Monoclinic W2RhNi8 from first principles

This crystal was derived from V2RhNi8 (C2/m) by replacing V by W.

How was it computed?
Our DFT code relaxed the cell in r2SCAN, with our DFT code's soft PAW datasets, plane waves to 500 eV, Gaussian smearing of 0.1 eV. That geometry also served for the hybrid HSE06 (our DFT code). A copy was also relaxed with PBEsol (our DFT code).

Computing times, on virtual CPUs of a shared AMD EPYC server
Method | k-points | One run
r2SCAN (our DFT code) | 9×6×9 | 97 s on 2 CPUs
r2SCAN (VASP) | 9×6×9 | not given
PBEsol (our DFT code) | 9×6×9 | 2.5 min on 1 CPU
v2-sregTM (VASP) | 9×6×9 | not given
r2SCAN (our DFT code, second run) | 9×6×9 | 83 s on 2 CPUs
HSE06 (our DFT code) | 9×6×9 | 1.9 min on 16 CPUs
One run is the wall time to compute the 11-atom cell from scratch, at fixed geometry with those k-points, plus any analysis of its bands, orbitals and charges, which differs between methods.

The properties listed below are for a state with no moment on Ni. HSE06 tends to make a metal's bands too wide and its moments too large, so a GGA is often nearer to measurement. The density of states is a broadened average over interpolated bands, and can be 20% or more from the value at the Fermi level itself.

Where are the atoms?
The crystal is monoclinic (C2/m). Its primitive cell in extended XYZ format, in Å:
11
Lattice="0 3.6077 0 -1.4505 0 5.4309 6.5123 -1.8038 0.0705" pbc="T T T"
W 3.526 0 4.444
W 1.536 1.804 1.057
Ni 0.497 0 2.512
Ni 4.565 1.804 2.99
Ni 1.072 0 4.949
Ni 3.99 1.804 0.553
Ni 2.992 0 2.016
Ni 2.07 1.804 3.485
Ni 5.487 0 1.546
Ni -0.425 1.804 3.956
Rh 0 0 0

What does the calculation predict?
Formation energy (eV/atom): r2SCAN gives −0.036, PBEsol gives −0.103
Volume per atom (Å³): r2SCAN gives 11.63, PBEsol gives 11.54
Density of states within 0.4 eV of E_F (states/eV per atom): r2SCAN gives 0.93, HSE06 gives 0.57, PBEsol gives 0.97
Highest phonon at Γ (cm⁻¹): PBEsol gives 281

It has no band gap in r2SCAN, and the states at the Fermi level are mainly Ni d. It has none in HSE06 either.

What is known of its stability?
At 0 K, PBEsol finds no imaginary vibration at the zone centre.